Crystal record: NiRh3Co4 (P4mm)

NiRh3Co4 was built from IrRh3Co4 (P4mm; itself made from Co by substitution) by replacing Ir by Ni.

We optimised the atoms and lattice with plane-wave PBEsol in VASP, keeping the symmetry. We then ran r2SCAN (VASP) on the result. For comparison we relaxed it with the machine-learned potential MACE-MPA-0.

Computing times, on virtual CPUs of a shared Intel Xeon server
Method | k-points | One run
PBEsol (VASP) | 13×13×3 | 2.7 min on 6 CPUs
r2SCAN (VASP) | 13×13×3 | 7.8 min on 6 CPUs
MACE-MPA-0 | n/a | under 1 s on 1 CPU
One run is the wall time to compute the 8-atom cell from scratch, at fixed geometry with those k-points, plus any analysis of its bands, orbitals and charges, which differs between methods.

The density of states is a broadened average over interpolated bands, and can be 20% or more from the value at the Fermi level itself. Bulk NiRh3Co4 was computed with parallel spins. At its relaxed geometry under PBEsol, one antiparallel start ends about 190 meV per magnetic atom higher, and no other order was tried.

Property | Method and value
Formation energy (eV/atom) | PBEsol gives 0.065, MACE-MPA-0 gives 0.055
Spin moment per atom (μB) | PBEsol gives 0.90, r2SCAN gives 1.27
Volume per atom (Å³) | PBEsol gives 11.66, MACE-MPA-0 gives 12.34
Bulk modulus (GPa) | MACE-MPA-0 gives 223
Density of states at E_F (states/eV per atom) | PBEsol gives 1.44, r2SCAN gives 1.09

It has no band gap in PBEsol, and the states at the Fermi level are mainly Co d and Rh d.

At 0 K, MACE-MPA-0 finds no imaginary vibration at the zone centre. In PBEsol it is unstable against its elements.

The crystal is tetragonal (P4mm). Its primitive cell in POSCAR format:
NiRh3Co4
1.0
2.5921 0 0
0 2.5921 0
0 0 13.8856
Co Rh Ni
4 3 1
Direct
0 0 0.7329
0.5 0.5 0.6186
0 0 0.5038
0.5 0.5 0.3891
0 0 0.0018
0.5 0.5 0.8629
0 0 0.2601
0.5 0.5 0.1307